Monoclinic BaSnO2 from first principles

The starting structure is that of BaSnS2 (P2_1/c), with S replaced by O.

PBEsol: plane-wave DFT (VASP), gave the structure
HSE06@PBE: hybrid DFT (GPAW), at the PBEsol geometry
SevenNet-l3i5: machine-learned potential, relaxed for itself

Computing times, on virtual CPUs of a shared server
Method | k-points | One run
PBEsol (VASP) | 5×2×5 | not given
HSE06@PBE (GPAW) | 3×1×3 | 2.5 min on 6 CPUs
SevenNet-l3i5 | n/a | under 1 s on 1 CPU
One run is the wall time to compute the 16-atom cell from scratch, at fixed geometry with those k-points, plus any analysis of its bands, orbitals and charges, which differs between methods.

The HSE06@PBE k-mesh misses a band edge, which was reached by a step of 0.41 eV along the PBEsol bands.

The crystal is monoclinic (P21/c). Its primitive cell in extended XYZ format, in Å:
16
Lattice="5.2138 0 0.1671 0 10.9259 0 -0.4259 0 5.4407" pbc="T T T"
O 2.312 2.13 0.658
O 2.689 7.593 2.229
O 2.476 8.796 4.95
O 2.099 3.333 3.379
O 4.494 4.097 1.58
O 4.281 1.366 4.3
O 0.294 6.829 4.028
O 0.507 9.56 1.308
Sn 2.226 1.385 4.167
Sn 2.562 9.541 1.44
Sn 2.349 6.848 4.161
Sn 2.439 4.078 1.447
Ba 5.018 1.379 1.564
Ba -0.017 6.841 1.324
Ba -0.23 9.547 4.044
Ba 4.805 4.084 4.284

Property | Method and value
Band gap (eV) | PBEsol gives 1.41, HSE06@PBE gives 2.17
Formation energy (eV/atom) | PBEsol gives −2.076, SevenNet-l3i5 gives −1.997
Volume per atom (Å³) | PBEsol gives 19.42, SevenNet-l3i5 gives 20.61
Mean static permittivity | PBEsol gives 17.0
Bulk modulus (GPa) | PBEsol gives 55, SevenNet-l3i5 gives 43
Harmonic-mean electron mass (m_e) | PBEsol gives 0.657

In PBEsol the gap is indirect; the valence edge is mainly O p, Sn p and Sn s; the conduction edge is mainly Sn p, Ba d and O p.

At 0 K, PBEsol finds no imaginary vibration at the zone centre.